Crystal record: CdCr3Ni8O16 (P-4m2)

The starting structure is that of Co3ZnFe8O16 (P-4m2), with Co replaced by Cr, Zn replaced by Cd, and Fe replaced by Ni.

Method
VASP relaxed the atoms and the lattice in PBE+U, with PBE PAW potentials (O, Cr_pv, Ni_pv, Cd), a 520 eV cutoff, Gaussian smearing of 0.05 eV, U = 3.7 eV on Cr d, U = 6.2 eV on Ni d and 4×4×3 k-points along the computed cell's own vectors. r2SCAN was run once at that geometry, with no U, from the same starting spins. Its potential for Cr has the 3p shell in the core. The spins are collinear and spin–orbit coupling is left out, so no moment has an orbital part. An atom's moment is the part within a sphere round it, so the atoms' moments needn't add up to the cell's. In a test, such moments on V to Ni lay typically 0.2 to 0.4 μB from measured ordered moments. In a test, a search of spin orders like the one below ended with antiparallel spins for three in four known antiferromagnets, and with parallel ones for seven in eight ferromagnets.

Computing times, on virtual CPUs of a shared Intel Xeon server
Method | k-points | Work | Runs | Total CPU time
PBE+U (VASP) | 4×4×3 | 1 cell of 28 atoms, relaxed | 12 | 15 h
r2SCAN (VASP) | 4×4×3 | 1 cell of 28 atoms, fixed geometry | 1 | 93 min
A total includes any relaxation, mostly from another method's geometry, and further runs for band edges, spin states, other properties or references, whose cells and meshes can differ.

In a metal, r2SCAN tends to overstate moments. The PBE+U formation energy is against the pure elements, each relaxed by the same method but with no U on Cr or Ni. It includes the fitted corrections of Wang et al. (2021) that the Materials Project uses: −0.687 eV for each O, −1.999 eV for each Cr and −2.541 eV for each Ni. In a test on known compounds, such values lay typically 0.05 eV per atom from measured enthalpies, and over 0.18 in one case of ten. It doesn't show whether the crystal is stable against other compounds.

Structure
The crystal is tetragonal (P-4m2). Its 28-atom cell in extended XYZ format, in Å:
28
Lattice="5.9478 0 0 0 5.9478 0 0 0 8.5152" pbc="T T T"
O 2.974 1.493 5.316
O 0 4.473 1.05
O 1.493 2.974 3.199
O 4.473 0 7.465
O 4.455 2.974 3.199
O 1.475 0 7.465
O 2.974 4.455 5.316
O 0 1.475 1.05
O 2.974 1.281 1.302
O 0 4.473 5.265
O 4.473 0 3.25
O 1.281 2.974 7.213
O 1.475 0 3.25
O 4.667 2.974 7.213
O 2.974 4.667 1.302
O 0 1.475 5.265
Cr 0 0 4.258
Cr 2.974 0 6.409
Cr 0 2.974 2.106
Ni 2.974 4.478 3.24
Ni 0 1.493 7.4
Ni 1.493 0 1.115
Ni 4.478 2.974 5.275
Ni 4.455 0 1.115
Ni 1.47 2.974 5.275
Ni 2.974 1.47 3.24
Ni 0 4.455 7.4
Cd 2.974 2.974 0

Spin moments in μB, in the same order of atoms:
PBE+U: −0.02 −0.04 −0.02 −0.04 −0.02 −0.04 −0.02 −0.04 −0.03 −0.02 −0.02 −0.03 −0.02 −0.03 −0.03 −0.02 2.03 2.24 2.24 1.73 1.70 1.70 1.73 1.70 1.73 1.73 1.70 0.00
r2SCAN: 0.06 0.02 0.06 0.02 0.06 0.02 0.06 0.02 0.14 0.06 0.06 0.14 0.06 0.14 0.14 0.06 1.86 2.11 2.11 1.56 1.50 1.50 1.56 1.50 1.56 1.56 1.50 0.02

Results
Property | Method and value
Net spin moment of the 28-atom cell | PBE+U gives 20.00 μB, r2SCAN gives 20.00 μB
Formation energy | PBE+U gives −1.428 eV/atom
Volume | PBE+U gives 10.76 Å³ per atom

In PBE+U the state given has parallel spins, and no gap or one of under 0.1 eV. Its spins started with sizes of 4 μB on Cr and 1 μB on Ni. The crystal was first relaxed from a start with parallel spins, and two other patterns of signs were then tried at that geometry. The first state is the one given. The nearest other had antiparallel spins that don't cancel, with a net moment of 2.23 μB for this cell, and lay 30 meV per atom of Cr or Ni above it. An order that wasn't tried may lie lower. The relaxation kept the symmetry of the atoms and their starting spins. Any distortions of under 0.02 Å were then averaged out.